Relaxed structures: Pb2SbNbO6

In Pb2SbNbO6, every Sb atom was replaced by Al or La. Each began in the structure of Pb2SbNbO6, and the atoms and the lattice relaxed within its symmetry.

Pb2AlNbO6 (P4/mmm), relaxed in PBEsol (VASP):
{"group": "P4/mmm", "cell": {"a": 3.942, "c": 7.8}, "sites": [["Al", "1d", 0.5, 0.5, 0.5], ["Nb", "1c", 0.5, 0.5, 0], ["O", "2e", 0, 0.5, 0.5], ["O", "2f", 0, 0.5, 0], ["O", "2h", 0.5, 0.5, 0.2536], ["Pb", "2g", 0, 0, 0.2826]]}

Pb2AlNbO6 (P4/mmm), held on the lattice of Pb2SbNbO6, relaxed in PBEsol (VASP):
{"group": "P4/mmm", "cell": {"a": 4.113, "c": 8.27}, "sites": [["Al", "1d", 0.5, 0.5, 0.5], ["Nb", "1c", 0.5, 0.5, 0], ["O", "2e", 0, 0.5, 0.5], ["O", "2f", 0, 0.5, 0], ["O", "2h", 0.5, 0.5, 0.2472], ["Pb", "2g", 0, 0, 0.2869]]}
